Relaxed structures: Sr2RuSnO6

Biaxial strain was applied to Sr2RuSnO6 in the (100) plane. Positive strain is tensile. The atoms and the rest of the lattice relaxed, so that the only stress is the imposed one.

Sr2RuSnO6 (I4/m), -1% biaxial strain in the (100) plane, spin-polarized, not the ground state, relaxed in PBE (VASP):
{"group": "C2/m", "cell": {"a": 8.02, "b": 8.113, "c": 5.619, "beta": 134.41}, "sites": [["O", "4g", 0, 0.2574, 0], ["O", "4i", 0.1934, 0.5, 0.4968], ["O", "4i", 0.1974, 0, 0.8884], ["Ru", "2b", 0, 0.5, 0], ["Sn", "2a", 0, 0, 0], ["Sr", "4h", 0, 0.2507, 0.5]]}

Sr2RuSnO6 (I4/m), -0.5% biaxial strain in the (100) plane, spin-polarized, not the ground state, relaxed in PBE (VASP):
{"group": "C2/m", "cell": {"a": 8.023, "b": 8.154, "c": 5.647, "beta": 134.71}, "sites": [["O", "4g", 0, 0.2576, 0], ["O", "4i", 0.1923, 0.5, 0.496], ["O", "4i", 0.1968, 0, 0.8879], ["Ru", "2b", 0, 0.5, 0], ["Sn", "2a", 0, 0, 0], ["Sr", "4h", 0, 0.2504, 0.5]]}

Sr2RuSnO6 (I4/m), +0.5% biaxial strain in the (100) plane, spin-polarized, not the ground state, relaxed in PBE (VASP):
{"group": "C2/m", "cell": {"a": 8.026, "b": 8.236, "c": 5.65, "beta": 134.71}, "sites": [["O", "4g", 0, 0.2581, 0], ["O", "4i", 0.1912, 0.5, 0.4958], ["O", "4i", 0.1959, 0, 0.8859], ["Ru", "2b", 0, 0.5, 0], ["Sn", "2a", 0, 0, 0], ["Sr", "4h", 0, 0.2504, 0.5]]}

Sr2RuSnO6 (I4/m), +1% biaxial strain in the (100) plane, spin-polarized, not the ground state, relaxed in PBE (VASP):
{"group": "C2/m", "cell": {"a": 8.027, "b": 8.277, "c": 5.624, "beta": 134.43}, "sites": [["O", "4g", 0, 0.2584, 0], ["O", "4i", 0.1912, 0.5, 0.4966], ["O", "4i", 0.1956, 0, 0.8846], ["Ru", "2b", 0, 0.5, 0], ["Sn", "2a", 0, 0, 0], ["Sr", "4h", 0, 0.2507, 0.5]]}

Sr2RuSnO6 (I4/m), +1% biaxial strain in the (100) plane, other dimensions held, spin-polarized, not the ground state, relaxed in PBE (VASP):
{"group": "C2/m", "cell": {"a": 8.067, "b": 8.277, "c": 5.676, "beta": 134.71}, "sites": [["O", "4g", 0, 0.2588, 0], ["O", "4i", 0.1912, 0.5, 0.8864], ["O", "4i", 0.1958, 0, 0.5057], ["Ru", "2b", 0, 0.5, 0], ["Sn", "2a", 0, 0, 0], ["Sr", "4h", 0, 0.2504, 0.5]]}
